Relaxed structures: TaC

Hydrostatic pressure was applied to TaC. The atoms and the lattice relaxed at each pressure.

TaC (Fm-3m), at 2.5 GPa, relaxed in PBE (Quantum ESPRESSO):
{"group": "Fm-3m", "cell": {"a": 4.463}, "sites": [["C", "4b", 0, 0, 0.5], ["Ta", "4a", 0, 0, 0]]}

TaC (Fm-3m), at 5 GPa, relaxed in PBE (Quantum ESPRESSO):
{"group": "Fm-3m", "cell": {"a": 4.452}, "sites": [["C", "4b", 0, 0, 0.5], ["Ta", "4a", 0, 0, 0]]}

TaC (Fm-3m), at 7.5 GPa, relaxed in PBE (Quantum ESPRESSO):
{"group": "Fm-3m", "cell": {"a": 4.442}, "sites": [["C", "4b", 0, 0, 0.5], ["Ta", "4a", 0, 0, 0]]}

TaC (Fm-3m), at 10 GPa, relaxed in PBE (Quantum ESPRESSO):
{"group": "Fm-3m", "cell": {"a": 4.432}, "sites": [["C", "4b", 0, 0, 0.5], ["Ta", "4a", 0, 0, 0]]}

TaC (Fm-3m), at 10 GPa, relaxed in r2SCAN (GPAW):
{"group": "Fm-3m", "cell": {"a": 4.423}, "sites": [["C", "4b", 0, 0, 0.5], ["Ta", "4a", 0, 0, 0]]}
